Relaxed structures: Pb13SbSn2S16

A second Sb atom was put on Pb sites at different distances from the first, in Sb-doped Pb7SnS8. All runs used one cell of 32 atoms, in which the atoms and the lattice relaxed.

Pb13SbSn2S16 (P1), spin-polarized, relaxed in PBEsol:
32
Lattice="-0.0085 -5.8597 -5.8595 0.0077 -5.8739 5.8737 -11.7835 -0.0008 -0.0161" pbc="T T T"
S -3.006 -5.862 -5.855
S -8.849 -8.581 -2.938
S -11.719 -5.879 -2.899
Sb -8.847 -5.93 -2.868
S -6.002 -5.877 -2.923
Pb -2.96 -5.881 -2.925
Pb -5.891 -2.947 -2.944
S -2.956 -2.949 -2.943
Pb -0.022 -2.942 -2.93
S -8.85 -5.868 -0.219
Pb -8.841 -8.829 0.021
S -5.897 -8.807 -0.005
Pb -2.956 -8.818 0.009
S -0.008 -8.734 0.009
Pb -5.879 -5.882 -0.01
S -2.89 -5.869 0.007
Sn -0.049 -5.895 -0.002
Pb -8.846 -2.922 -0.025
S -5.897 -2.871 -0.013
Pb -2.949 -2.939 -0.006
S -0.008 -2.937 0.002
Sn -5.884 -0.026 -0.031
Pb -0.017 -0.015 -0.001
S -8.84 -8.795 2.927
S -11.772 -5.882 2.899
Pb -2.941 -5.893 2.948
S -2.949 -2.953 2.923
Pb -5.869 -2.944 2.927
Pb -0.027 -2.948 2.931
Pb -8.836 -5.917 2.969
S -5.9 -5.881 3.01
S -8.815 -5.874 5.849

Pb6SbSnS8 (P1), close pair, relaxed in PBEsol:
32
Lattice="0.025 -5.8287 -5.8712 -0.034 -5.8471 5.8894 -11.7487 -0.009 0.0592" pbc="T T T"
S -2.931 -8.738 -2.891
Sb -8.811 -5.881 -2.851
S -5.979 -5.843 -2.884
Pb -2.948 -5.83 -2.931
S -2.938 -2.912 -2.909
Pb -0.001 -2.919 -2.938
S -11.707 -5.851 -2.781
S -8.813 -3.012 -2.753
S -8.804 -8.62 -2.598
S -8.843 -5.974 -0.222
S -5.945 -8.778 0.016
Pb -2.945 -8.776 0.025
Sb -8.822 -8.729 0.031
S -2.9 -5.864 -0.005
Pb -5.858 -5.843 0.006
Sn -0.062 -5.838 -0.035
S -0.006 -2.968 0
S -5.891 -2.872 0.009
Pb -2.946 -2.914 0.002
S -11.667 -8.742 0.067
Pb -8.816 -2.885 0.07
Pb -0.054 -2.934 2.942
Pb -5.903 -8.775 2.966
S -11.763 -5.859 3.036
Pb -8.838 -5.894 2.965
Pb -2.951 -5.858 2.965
Pb -5.861 -2.926 2.961
S -5.9 -5.851 3.064
S -8.805 -5.756 5.794
Sn -5.908 -5.851 5.858
S -2.996 -5.859 5.885
Pb -0.037 -5.849 5.873

Pb6SbSnS8 (P1), middle pair, relaxed in PBEsol:
32
Lattice="-0.0003 -5.8689 -5.8739 0 -5.8663 5.8713 -11.7252 -0.0004 -0.0004" pbc="T T T"
S -2.979 -5.899 -5.834
S -8.805 -8.537 -2.941
Sb -8.788 -5.871 -2.929
S -6.007 -5.894 -2.9
Pb -2.951 -5.911 -2.904
Pb -5.862 -2.951 -2.934
S -2.935 -2.982 -2.92
Pb -0.009 -2.95 -2.931
S -11.697 -5.898 -2.838
S -8.828 -5.866 -0.271
Pb -8.8 -8.793 -0.014
S -5.866 -8.843 0.006
Pb -2.939 -8.837 0.019
S -0.011 -8.771 0.006
Pb -5.87 -5.891 -0.002
S -2.896 -5.898 0.039
Sn -0.018 -5.897 -0.04
Pb -2.936 -2.969 0.02
S -0.009 -2.976 0.008
Pb -8.8 -2.926 -0.013
S -5.864 -2.903 0.006
Pb -0.004 -0.023 0
S -8.795 -8.536 2.932
Sb -8.812 -5.869 2.944
Pb -5.866 -2.949 2.941
Pb -0.012 -2.95 2.938
S -11.593 -5.893 2.973
S -5.902 -5.896 3.035
Pb -2.923 -5.909 2.968
S -2.94 -2.981 2.953
S -8.772 -5.865 5.602
Sn -5.857 -5.896 5.832

Pb6SbSnS8 (P1), far pair, relaxed in PBEsol:
32
Lattice="0.0068 -5.8497 -5.8331 0.1191 -5.8824 5.8659 -11.7867 0.1261 -0.1126" pbc="T T T"
S -8.805 -8.421 -2.998
Sb -8.81 -5.799 -2.95
Pb -5.903 -2.87 -2.975
Pb -5.847 -8.731 -2.949
S -0.021 -5.879 -2.87
S -6.078 -5.818 -2.947
Pb -2.942 -5.837 -2.933
S -2.963 -2.901 -2.93
Pb -0.004 -2.938 -2.929
S -2.892 -8.763 -2.706
S -8.812 -5.762 -0.304
Pb -8.71 -8.69 -0.066
Sb -2.862 -8.734 -0.061
S -11.594 -8.589 -0.1
Sn -11.71 -5.807 -0.132
Pb -5.822 -5.823 -0.053
Pb -2.965 -2.908 -0.061
Pb -8.872 -2.794 -0.118
Sn -5.893 0.01 -0.085
S -5.547 -8.704 -0.03
S -2.822 -6.12 -0.004
S -0.039 -2.903 -0.002
S -5.921 -2.762 -0.047
S -3.018 -0.069 -0.016
Pb -0.01 -0.014 -0.007
S -8.734 -8.63 2.848
S -11.643 -5.771 2.803
Pb -2.822 -5.889 2.948
Pb -8.724 -5.787 2.88
Pb 0.045 -2.946 2.926
S -5.759 -5.842 2.975
S -8.724 -5.778 5.753

Pb7SnS8 (P1), relaxed in PBEsol:
32
Lattice="0.004 -5.8743 -5.8744 -0.0001 -5.8827 5.8828 -11.8043 0.0039 0.0041" pbc="T T T"
Pb -2.974 -5.889 -2.953
Pb -5.922 -2.953 -2.953
S -8.839 -8.804 -2.921
S -2.937 -8.806 -2.923
Pb -8.865 -5.887 -2.938
S -5.905 -5.879 -2.9
S -8.841 -2.925 -2.925
S -2.939 -2.927 -2.927
Pb -0.02 -2.945 -2.945
S -0.004 -5.882 -2.834
Pb -8.865 -8.82 -0.005
S -5.906 -8.783 0.003
Pb -2.974 -8.835 -0.006
S -0.005 -8.717 0
S -8.809 -5.884 -0.001
Pb -5.942 -5.905 -0.022
S -2.842 -5.887 -0.005
Sn -0.068 -5.929 -0.048
Pb -8.878 -2.955 -0.009
Pb -2.965 -2.944 -0.011
S -0.005 -2.907 -0.003
S -5.908 -2.837 -0.002
S -8.746 -0.006 -0.007
Sn -5.972 -0.049 -0.05
S -2.909 -0.007 -0.008
Pb -0.041 -0.028 -0.029
Pb -8.879 -5.891 2.927
Pb -2.965 -5.893 2.938
Pb -0.022 -2.959 2.923
Pb -5.924 -2.947 2.935
S -5.908 -5.884 3.046
S -0.005 -5.885 2.976
